Relaxed structures from a DFT study of interstitial Mg in Si2ON2 (Cmc21)

They can include metastable forms and reference structures, such as a clean host or a free molecule. Learned potentials proposed many of the starting structures, and made any amorphous part.

A periodic cell (MgN32O16Si32, charge +2), relaxed in r2SCAN:
81
Lattice="8.8846 -5.5009 0 -8.8846 -5.5009 0 0 -5.5009 -9.712" pbc="T T T"
O 0.002 -15.097 -9.556
Mg 0.001 -12.944 -9.553
O 0.002 -9.89 -9.472
O -4.486 -12.543 -9.441
O 4.492 -12.545 -9.44
N -2.496 -14.42 -8.955
N 2.502 -14.421 -8.956
N -1.861 -11.756 -9.021
N 1.866 -11.754 -9.02
N -7.02 -11.678 -8.965
N 7.025 -11.679 -8.965
N -2.495 -8.939 -8.96
N 2.501 -8.938 -8.961
O 0.001 -12.28 -7.259
Si -1.6 -11.844 -7.278
Si 1.604 -11.844 -7.278
Si -5.992 -9.091 -7.27
Si -2.853 -9.075 -7.28
Si 2.858 -9.075 -7.281
Si 5.996 -9.092 -7.27
Si -1.556 -6.324 -7.267
Si 1.561 -6.324 -7.267
O -4.422 -9.428 -7.051
O 4.426 -9.429 -7.051
O 0.002 -6.655 -6.986
N -1.907 -10.329 -6.552
N 1.911 -10.328 -6.552
N -2.53 -13.067 -6.535
N 2.534 -13.066 -6.534
N -6.941 -10.314 -6.525
N 6.946 -10.314 -6.525
N -2.494 -7.565 -6.536
N 2.5 -7.565 -6.535
Si -1.567 -10.183 -4.859
Si 1.571 -10.183 -4.859
Si -5.977 -7.419 -4.851
Si -2.844 -7.421 -4.856
Si 2.85 -7.421 -4.855
Si 5.981 -7.42 -4.851
Si -1.559 -4.659 -4.849
Si 1.565 -4.658 -4.849
O 0.002 -9.859 -4.611
O -4.41 -7.073 -4.593
O 4.415 -7.074 -4.592
O 0.003 -4.294 -4.6
N -1.947 -11.693 -4.116
N 1.951 -11.693 -4.115
N -6.354 -8.939 -4.112
N -2.495 -8.941 -4.114
N 2.5 -8.941 -4.114
N 6.36 -8.94 -4.111
N -1.871 -6.2 -4.097
N 1.876 -6.2 -4.095
Si -2.874 -9.1 -2.449
Si 2.878 -9.099 -2.449
Si -7.314 -6.341 -2.446
Si -1.581 -6.329 -2.42
Si 1.589 -6.329 -2.418
Si 7.319 -6.342 -2.446
Si -2.878 -3.575 -2.438
Si 2.884 -3.573 -2.438
O 0.002 -12.155 -2.187
O -4.438 -9.405 -2.159
O 4.442 -9.406 -2.16
O 0.002 -6.693 -1.941
N -1.942 -10.33 -1.684
N 1.947 -10.33 -1.685
N -6.391 -7.573 -1.675
N -2.489 -7.59 -1.666
N 2.495 -7.589 -1.666
N 6.396 -7.574 -1.676
N -1.945 -4.819 -1.685
N 1.95 -4.818 -1.685
Si -2.955 -7.434 -0.019
Si 2.96 -7.434 -0.019
Si -7.289 -4.668 -0.023
Si -1.578 -4.653 -0.022
Si 1.582 -4.652 -0.022
Si 7.293 -4.668 -0.022
Si -2.82 -1.912 -0.004
Si 2.825 -1.911 -0.004

A periodic cell (MgN32O16Si32), relaxed in r2SCAN:
81
Lattice="8.8846 -5.5009 0 -8.8846 -5.5009 0 0 -5.5009 -9.712" pbc="T T T"
Si -1.311 -15.579 -9.671
Si 1.318 -15.585 -9.668
O -4.433 -12.567 -9.469
O 4.436 -12.569 -9.468
O 0.003 -9.825 -9.538
N -2.456 -14.415 -8.955
N 2.461 -14.42 -8.954
N -6.952 -11.664 -8.99
N -1.823 -11.73 -9.022
N 1.825 -11.736 -9.022
N 6.955 -11.658 -8.992
N -2.511 -8.925 -8.978
N 2.52 -8.93 -8.977
O 0.003 -15.71 -8.575
Si -1.579 -11.83 -7.284
Si 1.581 -11.834 -7.283
Si -6.022 -9.095 -7.293
Si -2.871 -9.053 -7.3
Si 2.878 -9.059 -7.299
Si 6.027 -9.092 -7.294
Si -1.518 -6.314 -7.327
Si 1.527 -6.321 -7.325
O 0 -12.187 -7.083
O -4.441 -9.395 -7.061
O 4.448 -9.401 -7.061
O 0.003 -6.775 -6.941
N -1.948 -10.318 -6.558
N 1.954 -10.323 -6.557
N -2.494 -7.553 -6.554
N 2.501 -7.559 -6.551
N -2.508 -13.063 -6.541
N 2.507 -13.068 -6.54
N -6.926 -10.334 -6.523
N 6.936 -10.327 -6.525
Si -1.574 -10.179 -4.873
Si 1.579 -10.182 -4.872
Si -5.995 -7.418 -4.863
Si -2.849 -7.421 -4.882
Si 2.855 -7.427 -4.88
Si 6 -7.416 -4.863
Si -1.569 -4.66 -4.871
Si 1.576 -4.664 -4.87
O 0.003 -9.874 -4.654
O -4.422 -7.092 -4.62
O 4.426 -7.095 -4.614
O 0.004 -4.331 -4.604
N -1.955 -11.681 -4.112
N 1.958 -11.684 -4.11
N -6.363 -8.935 -4.114
N -2.472 -8.926 -4.112
N 2.477 -8.931 -4.109
N 6.372 -8.932 -4.114
N -1.919 -6.181 -4.109
N 1.923 -6.186 -4.109
Si -2.808 -9.109 -2.425
Si 2.813 -9.113 -2.422
Si -7.315 -6.331 -2.427
Si -1.608 -6.291 -2.447
Si 1.611 -6.294 -2.448
Si 7.317 -6.326 -2.428
Si -2.913 -3.552 -2.445
Si 2.918 -3.556 -2.444
O 0.001 -12.217 -2.219
O -4.397 -9.38 -2.19
O 4.402 -9.38 -2.191
O 0.002 -6.584 -2.065
N -1.894 -10.332 -1.663
N 1.9 -10.337 -1.659
N -6.362 -7.565 -1.686
N -2.443 -7.575 -1.668
N 2.444 -7.579 -1.666
N 6.363 -7.56 -1.687
N -1.989 -4.802 -1.689
N 1.995 -4.807 -1.688
Mg 0.003 -7.6 -0.232
Si -2.893 -7.445 -0.009
Si 2.896 -7.449 -0.008
Si -1.582 -4.633 -0.03
Si 1.587 -4.636 -0.029
Si -2.857 -1.873 -0.009
Si 2.861 -1.877 -0.009

A periodic cell (MgN32O16Si32, charge -2), relaxed in r2SCAN:
81
Lattice="8.8846 -5.5009 0 -8.8846 -5.5009 0 0 -5.5009 -9.712" pbc="T T T"
Si 7.231 -10.299 -9.661
Si -2.941 -7.501 -9.704
Si 2.843 -7.329 -9.703
Mg 0.034 -12.883 -9.551
O -4.429 -12.607 -9.487
O 4.408 -12.559 -9.531
O -0.026 -9.822 -9.546
O -0.124 -15.901 -9.167
N -2.504 -14.471 -8.965
N -1.826 -11.775 -9.037
N 1.863 -11.688 -9.021
N -6.888 -11.571 -8.992
N -2.576 -9.021 -8.953
N 2.482 -8.893 -8.978
N 6.766 -11.769 -8.902
N -6.209 -8.959 -8.949
Si 1.569 -6.276 -7.375
Si -5.974 -9.061 -7.277
Si 2.827 -9.072 -7.299
Si 6.019 -9.082 -7.279
Si -1.576 -6.381 -7.288
Si -1.145 -11.945 -7.157
Si 1.226 -11.893 -7.175
Si -2.84 -9.168 -7.248
O 0.003 -6.666 -7.052
O 4.427 -9.347 -7.045
O -4.414 -9.4 -6.893
N 2.445 -13.053 -6.553
N -1.854 -10.384 -6.559
N 1.873 -10.308 -6.577
N 2.47 -7.54 -6.571
N -2.37 -13.112 -6.543
N 6.896 -10.374 -6.528
N -6.948 -10.291 -6.542
N -2.439 -7.648 -6.514
O 0.034 -12.018 -5.892
Si -1.506 -10.235 -4.873
Si 1.544 -10.173 -4.887
Si -2.854 -7.49 -4.865
Si -6.033 -7.392 -4.889
Si 2.864 -7.411 -4.914
Si 6.045 -7.436 -4.897
Si -1.587 -4.704 -4.871
Si 1.57 -4.649 -4.882
O -4.428 -7.148 -4.662
O 4.456 -7.117 -4.715
O -0.016 -4.384 -4.616
O 0.008 -9.768 -4.492
N 2.495 -8.908 -4.155
N -2.002 -11.691 -4.064
N 2.039 -11.622 -4.072
N -2.481 -8.991 -4.107
N 6.379 -8.958 -4.116
N -6.417 -8.898 -4.107
N -1.935 -6.226 -4.105
N 1.959 -6.159 -4.12
Si 2.83 -9.064 -2.472
Si -2.902 -3.602 -2.452
Si -2.852 -9.129 -2.44
Si 7.308 -6.373 -2.421
Si -7.302 -6.265 -2.417
Si -1.585 -6.344 -2.437
Si 1.622 -6.284 -2.449
Si 2.869 -3.518 -2.439
O 0.007 -12.183 -2.242
O -4.442 -9.384 -2.21
O 4.41 -9.417 -2.233
O 0.019 -6.594 -2.09
N 1.862 -10.241 -1.701
N -2.459 -7.62 -1.68
N 6.391 -7.625 -1.658
N -6.371 -7.519 -1.678
N 2.553 -7.522 -1.727
N -1.994 -4.849 -1.692
N 1.951 -4.77 -1.697
N -1.962 -10.375 -1.64
Si 1.309 -9.777 -0.056
Si -2.88 -7.45 -0.002
Si 2.844 -7.429 -0.006
Si -1.604 -4.711 -0.011
Si 1.577 -4.639 -0.014

A periodic cell (MgN32O16Si32, charge -4), relaxed in r2SCAN:
81
Lattice="8.8846 -5.5009 0 -8.8846 -5.5009 0 0 -5.5009 -9.712" pbc="T T T"
Si 7.229 -10.219 -9.664
Si -2.988 -7.424 -9.662
Mg 0.012 -12.976 -9.581
Si -1.667 -10.21 -9.607
O -4.421 -12.712 -9.481
O 4.34 -12.554 -9.544
O -0.059 -9.883 -9.413
O -0.078 -15.672 -9.35
N -6.918 -11.618 -9.061
N 1.871 -11.718 -9.027
N 2.453 -8.935 -9.027
N -2.411 -14.379 -8.922
N 6.76 -11.67 -8.876
N -5.969 -9.103 -8.941
N -2.536 -8.885 -8.874
N -2.253 -11.531 -8.685
Si 2.835 -9.104 -7.356
Si 1.589 -6.288 -7.421
Si -5.896 -9.078 -7.271
Si 6.046 -9.038 -7.257
Si -1.27 -11.868 -7.176
Si 1.197 -11.927 -7.238
Si -2.809 -9.103 -7.183
Si -1.598 -6.325 -7.248
O 4.441 -9.352 -7.096
O 0.005 -6.598 -7.12
O -4.369 -9.352 -6.755
N 2.427 -13.081 -6.584
N -6.904 -10.314 -6.593
N 1.871 -10.325 -6.619
N 2.487 -7.559 -6.626
N -2.354 -13.105 -6.47
N -1.82 -10.297 -6.475
N 6.886 -10.342 -6.46
N -2.417 -7.58 -6.438
O 0.027 -11.972 -5.974
Si 2.922 -7.439 -4.97
Si 1.523 -10.196 -4.931
Si -6.05 -7.406 -4.918
Si 1.601 -4.684 -4.934
Si -1.519 -10.181 -4.809
Si -2.851 -7.424 -4.768
Si 6.112 -7.447 -4.837
Si -1.577 -4.756 -4.777
O 4.508 -7.191 -4.72
O -4.46 -7.133 -4.691
O 0.022 -4.462 -4.66
O 0.019 -9.757 -4.451
N 2.527 -8.942 -4.226
N 2.096 -6.149 -4.193
N 1.998 -11.646 -4.105
N -2.532 -8.984 -4.082
N -6.45 -8.905 -4.144
N -1.984 -11.662 -4.023
N 6.497 -8.927 -4.034
N -1.978 -6.2 -3.96
Si 2.903 -9.063 -2.545
O 0.098 -6.801 -2.522
Si 1.649 -6.346 -2.546
Si 2.787 -3.583 -2.469
Si -3.015 -9.131 -2.442
Si -7.289 -6.271 -2.437
Si 7.291 -6.325 -2.371
Si -2.832 -3.603 -2.389
O 4.468 -9.442 -2.295
O 4.316 -4.109 -2.265
O 0.004 -12.101 -2.191
Si -1.517 -6.483 -2.12
N -2.859 -7.588 -1.806
N 2.676 -7.511 -1.835
N 1.958 -10.253 -1.743
N -6.387 -7.562 -1.717
N 1.812 -4.809 -1.738
N -2.028 -10.323 -1.624
N 6.391 -7.585 -1.611
N -1.969 -4.836 -1.587
Si 1.518 -9.818 -0.071
Si 2.733 -7.558 -0.054
Si -2.76 -7.339 -0.041
Si 1.52 -4.701 -0.029
Si 2.884 -1.881 -0.031

A periodic cell (MgN32O16Si32, charge -3, atomic moments summing to 0.3 μB), relaxed in r2SCAN:
81
Lattice="8.8846 -5.5009 0 -8.8846 -5.5009 0 0 -5.5009 -9.712" pbc="T T T"
Si 7.249 -10.305 -9.676
Si -2.917 -7.505 -9.691
Si 2.871 -7.4 -9.666
O -0.01 -9.782 -9.612
O -4.393 -12.665 -9.514
O 4.424 -12.586 -9.48
O -0.061 -15.929 -9.356
Mg 0.01 -12.754 -9.386
N -1.823 -11.761 -9.062
N -2.461 -14.477 -8.965
N 2.522 -14.427 -8.999
N 1.842 -11.699 -9.042
N -2.55 -9.02 -8.953
N 2.553 -8.984 -8.966
N 6.801 -11.767 -8.897
N -6.836 -11.722 -8.925
Si 1.594 -6.322 -7.368
Si -2.87 -9.181 -7.252
Si -6.063 -9.057 -7.326
Si 2.852 -9.108 -7.27
Si 6.049 -9.063 -7.277
Si -1.57 -6.385 -7.27
Si 1.157 -11.872 -7.155
Si -1.088 -11.942 -7.15
O -4.47 -9.385 -7.016
O 4.462 -9.366 -7.039
O 0.003 -6.667 -7.031
N 2.423 -13.046 -6.559
N -2.395 -13.083 -6.542
N -1.905 -10.387 -6.533
N 6.917 -10.366 -6.528
N -6.96 -10.312 -6.543
N 1.92 -10.334 -6.523
N -2.471 -7.645 -6.52
N 2.47 -7.586 -6.527
O 0.022 -12.071 -5.827
Si -1.515 -10.235 -4.872
Si 1.555 -10.184 -4.856
Si -2.869 -7.488 -4.867
Si -6.053 -7.391 -4.898
Si 2.869 -7.425 -4.893
Si 6.04 -7.426 -4.899
Si -1.581 -4.7 -4.87
Si 1.573 -4.655 -4.888
O -4.441 -7.15 -4.656
O 4.455 -7.113 -4.667
O -0.012 -4.394 -4.594
O 0.007 -9.774 -4.491
N -2.01 -11.688 -4.053
N -2.482 -8.987 -4.109
N 6.381 -8.953 -4.116
N -6.42 -8.9 -4.113
N 2.506 -8.915 -4.13
N -1.943 -6.224 -4.113
N 1.966 -6.162 -4.121
N 2.045 -11.627 -4.028
Si 2.855 -9.062 -2.464
Si 1.635 -6.281 -2.451
Si -2.891 -3.607 -2.453
Si -2.858 -9.127 -2.446
Si 7.303 -6.372 -2.418
Si -7.301 -6.256 -2.366
Si -1.57 -6.347 -2.447
Si 2.862 -3.51 -2.447
O 0 -12.167 -2.217
O -4.447 -9.374 -2.221
O 4.423 -9.445 -2.215
O 0.033 -6.584 -2.138
N 1.822 -10.191 -1.71
N -2.441 -7.627 -1.696
N 6.389 -7.629 -1.652
N -6.369 -7.529 -1.656
N 2.602 -7.506 -1.735
N -1.979 -4.849 -1.704
N 1.962 -4.77 -1.704
N -1.999 -10.385 -1.642
Si 1.092 -9.423 -0.269
Si -2.843 -7.462 -0.015
Si 2.857 -7.402 -0.006
Si -1.583 -4.704 -0.02
Si 1.588 -4.651 -0.015

A periodic cell (MgN32O16Si32, charge -1, atomic moments summing to 0.3 μB), relaxed in r2SCAN:
81
Lattice="8.8846 -5.5009 0 -8.8846 -5.5009 0 0 -5.5009 -9.712" pbc="T T T"
Si -2.856 -7.455 -9.71
Si 2.845 -7.457 -9.711
O -0.004 -15.222 -9.565
O -0.002 -9.768 -9.591
O -4.469 -12.583 -9.464
O 4.458 -12.585 -9.46
Mg -0.004 -13.029 -9.205
N -2.487 -14.428 -8.976
N 2.479 -14.432 -8.975
N -1.822 -11.755 -9.045
N 1.813 -11.758 -9.047
N -6.987 -11.703 -8.971
N 6.975 -11.7 -8.971
N -2.514 -8.972 -8.966
N 2.51 -8.975 -8.966
Si -2.862 -9.132 -7.277
Si 2.854 -9.137 -7.276
Si -6.052 -9.033 -7.276
Si 6.044 -9.031 -7.276
Si -1.581 -6.34 -7.281
Si 1.57 -6.342 -7.28
Si -1.135 -11.882 -7.154
Si 1.124 -11.887 -7.153
O -4.467 -9.359 -7.06
O 4.46 -9.36 -7.058
O -0.006 -6.647 -7.036
N -2.496 -7.587 -6.552
N 2.483 -7.592 -6.553
N 2.396 -13.053 -6.545
N -2.407 -13.05 -6.546
N -6.935 -10.332 -6.541
N -1.914 -10.337 -6.545
N 1.906 -10.343 -6.546
N 6.929 -10.329 -6.541
O -0.006 -11.966 -5.815
Si -1.52 -10.207 -4.883
Si 1.509 -10.212 -4.883
Si -2.871 -7.453 -4.88
Si 2.861 -7.459 -4.881
Si -6.041 -7.411 -4.898
Si 6.033 -7.408 -4.898
Si -1.577 -4.676 -4.868
Si 1.572 -4.68 -4.868
O -4.447 -7.128 -4.667
O 4.437 -7.132 -4.668
O -0.002 -4.381 -4.61
O -0.005 -9.734 -4.468
N -2.03 -11.655 -4.066
N 2.016 -11.661 -4.066
N -2.498 -8.952 -4.125
N 2.489 -8.957 -4.125
N -6.4 -8.933 -4.117
N 6.396 -8.928 -4.116
N -1.937 -6.203 -4.114
N 1.928 -6.208 -4.114
Si -2.884 -9.099 -2.468
Si 2.875 -9.103 -2.469
Si -2.864 -3.582 -2.451
Si 2.855 -3.584 -2.451
Si -7.306 -6.336 -2.442
Si -1.59 -6.343 -2.437
Si 1.582 -6.347 -2.438
Si 7.293 -6.333 -2.442
O -0.007 -12.128 -2.203
O -4.457 -9.407 -2.201
O 4.449 -9.411 -2.205
O -0.005 -6.707 -2.066
N -1.976 -10.333 -1.674
N 1.966 -10.337 -1.674
N -6.413 -7.592 -1.667
N -2.514 -7.593 -1.689
N 2.506 -7.596 -1.69
N 6.397 -7.588 -1.667
N -1.953 -4.831 -1.702
N 1.947 -4.836 -1.702
Si -2.901 -7.406 -0.008
Si 2.89 -7.41 -0.009
Si -7.286 -4.693 -0.021
Si -1.565 -4.692 -0.016
Si 1.56 -4.695 -0.017
Si 7.276 -4.691 -0.021

A periodic cell (MgN32O16Si32, charge +1, atomic moments summing to 0.4 μB), relaxed in r2SCAN:
81
Lattice="8.8846 -5.5009 0 -8.8846 -5.5009 0 0 -5.5009 -9.712" pbc="T T T"
Mg 0.003 -12.97 -9.704
Si -7.298 -10.202 -9.708
Si 7.303 -10.203 -9.708
O -4.439 -12.587 -9.457
O 4.443 -12.586 -9.457
O 0.003 -9.875 -9.491
O 0.002 -15.476 -9.35
N -2.504 -14.443 -8.96
N 2.51 -14.444 -8.96
N -1.885 -11.716 -8.994
N 1.891 -11.716 -8.994
N -2.504 -8.938 -8.957
N 2.509 -8.937 -8.957
N -6.915 -11.696 -8.948
N 6.919 -11.695 -8.948
Si -1.589 -11.829 -7.272
Si 1.593 -11.828 -7.273
Si -6 -9.088 -7.28
Si -2.864 -9.074 -7.279
Si 2.868 -9.074 -7.279
Si 6.005 -9.088 -7.28
Si -1.568 -6.33 -7.282
Si 1.572 -6.329 -7.282
O 0.002 -12.194 -7.133
O -4.431 -9.411 -7.033
O 4.436 -9.411 -7.035
O 0.002 -6.656 -7.038
N -2.51 -13.068 -6.535
N 2.514 -13.068 -6.536
N -6.938 -10.317 -6.532
N -1.931 -10.321 -6.537
N 1.935 -10.321 -6.537
N 6.942 -10.317 -6.532
N -2.489 -7.572 -6.526
N 2.494 -7.571 -6.527
Si -1.568 -10.177 -4.855
Si 1.574 -10.176 -4.855
Si -5.996 -7.417 -4.857
Si -2.857 -7.421 -4.857
Si 2.862 -7.421 -4.858
Si 6.001 -7.417 -4.856
Si -1.565 -4.656 -4.864
Si 1.57 -4.656 -4.864
O 0.003 -9.856 -4.611
O -4.426 -7.083 -4.609
O 4.431 -7.083 -4.609
O 0.003 -4.314 -4.612
N -1.944 -11.686 -4.105
N 1.949 -11.686 -4.106
N -6.368 -8.931 -4.11
N -2.489 -8.933 -4.106
N 2.494 -8.932 -4.107
N 6.373 -8.931 -4.11
N -1.912 -6.18 -4.111
N 1.918 -6.18 -4.112
Si -2.856 -9.085 -2.437
Si 2.86 -9.085 -2.437
Si -7.312 -6.333 -2.433
Si -1.594 -6.3 -2.444
Si 1.599 -6.3 -2.444
Si 7.316 -6.334 -2.432
Si -2.889 -3.564 -2.44
Si 2.893 -3.564 -2.44
O 0.002 -12.161 -2.186
O -4.425 -9.394 -2.176
O 4.43 -9.395 -2.176
O 0.002 -6.594 -2.076
N -1.935 -10.323 -1.671
N 1.94 -10.323 -1.672
N -6.379 -7.568 -1.675
N -2.499 -7.558 -1.688
N 2.505 -7.558 -1.689
N 6.383 -7.568 -1.674
N -1.965 -4.805 -1.681
N 1.97 -4.806 -1.681
Si -2.895 -7.443 -0.019
Si 2.899 -7.443 -0.02
Si -1.584 -4.647 -0.018
Si 1.589 -4.647 -0.018
Si -2.871 -1.924 -0.003
Si 2.876 -1.924 -0.004

A periodic cell (MgN32O16Si32, charge +1, atomic moments summing to 0.4 μB), relaxed in r2SCAN:
81
Lattice="8.8846 -5.5009 0 -8.8846 -5.5009 0 0 -5.5009 -9.712" pbc="T T T"
O 0.02 -15.355 -9.479
O 4.454 -12.592 -9.487
O 0.002 -9.853 -9.481
O -4.431 -12.674 -9.395
N -2.468 -14.455 -8.983
N 2.516 -14.432 -8.974
N -6.956 -11.706 -8.999
N -1.912 -11.708 -8.999
N 1.951 -11.688 -8.979
N 6.959 -11.689 -8.979
N 2.5 -8.955 -8.984
N -2.499 -8.934 -8.975
Si -1.526 -11.818 -7.325
Si 1.586 -11.83 -7.31
Mg -4.408 -11.717 -7.277
Si -6.016 -9.053 -7.299
Si 2.877 -9.109 -7.323
Si 6.041 -9.111 -7.319
Si -2.85 -9.049 -7.297
Si -1.555 -6.33 -7.309
Si 1.559 -6.318 -7.33
O 4.459 -9.393 -7.084
O 0.013 -6.677 -7.053
O 0.018 -12.173 -7.049
O -4.434 -9.299 -6.914
N -2.538 -13.043 -6.583
N -6.944 -10.312 -6.556
N -1.931 -10.321 -6.555
N 1.95 -10.318 -6.551
N 2.567 -7.544 -6.586
N 2.498 -13.058 -6.542
N 6.967 -10.317 -6.549
N -2.468 -7.557 -6.542
Si -1.549 -10.169 -4.874
Si 1.587 -10.182 -4.874
Si -5.997 -7.421 -4.872
Si -2.86 -7.424 -4.872
Si 2.862 -7.431 -4.868
Si 6.048 -7.432 -4.866
Si -1.559 -4.682 -4.87
Si 1.574 -4.665 -4.874
O 4.456 -7.067 -4.731
O 0.018 -9.843 -4.633
O -4.428 -7.093 -4.625
O 0.007 -4.341 -4.62
N -1.923 -11.688 -4.13
N 1.96 -11.684 -4.12
N -6.373 -8.935 -4.126
N -2.489 -8.94 -4.127
N 2.518 -8.935 -4.129
N 6.391 -8.937 -4.128
N -1.931 -6.187 -4.121
N 1.95 -6.185 -4.129
Si -2.861 -9.096 -2.457
Si -7.296 -6.331 -2.45
Si 7.336 -6.336 -2.45
Si 2.884 -3.593 -2.455
Si 2.882 -9.081 -2.448
Si -1.564 -6.333 -2.45
Si 1.574 -6.336 -2.449
Si -2.861 -3.581 -2.447
O 0.02 -12.167 -2.205
O -4.431 -9.428 -2.207
O 4.452 -9.4 -2.207
O 0.005 -6.668 -2.203
N -1.92 -10.326 -1.702
N 1.956 -10.321 -1.697
N -6.359 -7.575 -1.702
N -2.505 -7.577 -1.703
N 2.51 -7.571 -1.698
N 6.402 -7.572 -1.698
N -1.936 -4.822 -1.699
N 1.942 -4.824 -1.7
Si -2.837 -7.458 -0.036
Si 2.885 -7.421 -0.026
Si -7.298 -4.669 -0.028
Si -1.567 -4.67 -0.031
Si 1.567 -4.688 -0.03
Si 7.341 -4.689 -0.033
Si 2.858 -1.952 -0.036
Si -2.862 -1.92 -0.026

A periodic cell (MgN32O16Si32), relaxed in r2SCAN:
81
Lattice="8.8846 -5.5009 0 -8.8846 -5.5009 0 0 -5.5009 -9.712" pbc="T T T"
Si -2.882 -12.936 -9.69
Si 2.834 -12.94 -9.678
Si -7.321 -10.196 -9.696
Si -1.595 -10.2 -9.692
Si 1.546 -10.175 -9.701
Si 7.307 -10.177 -9.698
Si -2.863 -7.441 -9.676
Si 2.852 -7.433 -9.692
O -0.007 -15.381 -9.437
O -4.457 -12.644 -9.412
O -0.025 -9.882 -9.432
O 4.428 -12.558 -9.263
N -2.467 -14.43 -8.928
N 2.482 -14.448 -8.938
N -6.949 -11.692 -8.92
N -1.966 -11.696 -8.916
N 1.953 -11.675 -8.908
N 6.902 -11.678 -8.903
N -2.513 -8.95 -8.935
N 2.436 -8.926 -8.932
Si -6.022 -9.11 -7.257
Si -2.894 -9.115 -7.255
Si 2.817 -9.066 -7.276
Si 6.032 -9.069 -7.274
Si 1.551 -11.864 -7.229
Si -1.584 -11.834 -7.245
Mg 4.437 -11.7 -7.198
O 4.425 -9.531 -7.197
Si -1.579 -6.367 -7.225
Si 1.555 -6.328 -7.248
O -4.459 -9.521 -7.062
O -0.01 -12.221 -6.993
O -0.017 -6.718 -6.99
N 2.669 -13.027 -6.567
N -2.696 -7.532 -6.565
N -2.544 -13.072 -6.499
N -7.002 -10.304 -6.506
N -1.915 -10.309 -6.501
N 1.954 -10.338 -6.505
N 6.889 -10.346 -6.503
N 2.518 -7.565 -6.504
O -4.457 -6.049 -5.292
Si 1.618 -10.216 -4.803
Si -1.569 -10.135 -4.809
Si 2.857 -7.412 -4.814
Si 6 -7.414 -4.811
Si -5.629 -7.324 -4.782
Si -3.286 -7.327 -4.78
Si -1.652 -4.72 -4.803
Si 1.537 -4.632 -4.813
O 0.034 -9.926 -4.58
O 4.429 -7.086 -4.578
O -0.067 -4.427 -4.59
N -1.957 -11.676 -4.078
N 2.051 -11.705 -4.062
N -6.433 -8.894 -4.093
N -2.487 -8.897 -4.091
N 2.493 -8.923 -4.067
N 6.361 -8.927 -4.064
N -2.082 -6.207 -4.059
N 1.93 -6.172 -4.081
Si -2.89 -9.083 -2.444
Si 2.858 -9.089 -2.397
Si -7.303 -6.355 -2.43
Si -1.612 -6.36 -2.428
Si 1.549 -6.324 -2.413
Si 7.304 -6.327 -2.41
Si -2.886 -3.592 -2.394
Si 2.855 -3.578 -2.446
O -0.006 -12.162 -2.179
O -4.461 -9.433 -2.166
O -0.024 -6.667 -2.183
O 4.428 -9.4 -2.118
N 1.931 -10.334 -1.651
N -1.966 -10.328 -1.646
N -6.394 -7.582 -1.641
N -2.52 -7.588 -1.638
N 2.502 -7.561 -1.639
N 6.357 -7.567 -1.635
N -1.962 -4.837 -1.647
N 1.927 -4.823 -1.65

A periodic cell (MgN32O16Si32, charge -2), relaxed in r2SCAN:
81
Lattice="8.8846 -5.5009 0 -8.8846 -5.5009 0 0 -5.5009 -9.712" pbc="T T T"
Si -1.562 -10.159 -9.711
O 0.039 -15.335 -9.492
O -4.426 -12.612 -9.518
O 4.484 -12.59 -9.546
O 0.021 -9.867 -9.451
N -2.453 -14.425 -8.953
N 2.512 -14.421 -8.955
N -2.463 -8.901 -8.963
N -6.902 -11.668 -8.936
N -1.928 -11.672 -8.937
N 1.964 -11.684 -8.942
N 6.976 -11.658 -8.942
N 2.515 -8.923 -8.949
Si -1.6 -11.772 -7.26
Si 1.608 -11.825 -7.264
Si 2.896 -9.071 -7.287
Si 6.049 -9.065 -7.294
Si -6.016 -9.042 -7.272
Si -2.852 -8.988 -7.278
Si -1.565 -6.328 -7.258
Si 1.613 -6.323 -7.278
O -4.431 -9.323 -7.092
O 4.472 -9.38 -7.048
O 0.035 -6.6 -7.024
O -0.009 -12.132 -6.883
N -2.473 -13.053 -6.517
N 2.327 -13.132 -6.455
N -6.828 -10.353 -6.514
N -1.954 -10.267 -6.532
N 1.978 -10.309 -6.534
N 6.959 -10.293 -6.536
N 2.529 -7.572 -6.513
N -2.48 -7.531 -6.494
Mg 0.471 -13.152 -4.905
Si -1.568 -4.7 -4.868
Si 1.699 -4.683 -4.856
Si 1.601 -10.167 -4.844
Si -1.576 -10.083 -4.845
Si -3.257 -7.355 -4.773
Si 2.925 -7.433 -4.843
Si 6.081 -7.372 -4.824
O 0.066 -4.287 -4.783
O 0.027 -9.745 -4.665
Si -5.569 -7.315 -4.738
O 4.496 -7.066 -4.594
N -1.784 -11.663 -4.155
N 1.908 -11.709 -4.157
N -6.342 -8.895 -4.102
N -2.586 -8.919 -4.106
N 2.567 -8.944 -4.099
N 6.472 -8.9 -4.11
N -1.99 -6.169 -4.124
N 1.99 -6.19 -4.095
O -4.427 -7.051 -3.478
O 0.037 -2.158 -3.026
Si -1.597 -6.34 -2.462
Si -2.88 -9.105 -2.418
Si 2.919 -9.114 -2.411
Si -7.646 -6.428 -2.433
Si 7.764 -6.409 -2.447
Si 1.589 -6.331 -2.423
Si -2.761 -3.517 -2.418
Si 2.865 -3.525 -2.406
O 0.004 -6.614 -2.268
O 4.528 -9.246 -2.188
O -4.463 -9.385 -2.064
N -1.934 -10.351 -1.702
N 2.041 -10.364 -1.676
N 2.482 -7.585 -1.67
N 6.591 -7.544 -1.666
N -1.935 -4.831 -1.665
N 1.967 -4.832 -1.667
N -6.554 -7.587 -1.622
N -2.401 -7.607 -1.644
Si 7.346 -4.673 -0.055
Si -2.838 -7.43 -0.013
Si 2.899 -7.427 -0.012
Si -7.27 -4.676 -0.04
Si 1.599 -4.663 -0.002
Si -2.796 -1.883 -0.041
Si 2.862 -1.904 -0.028
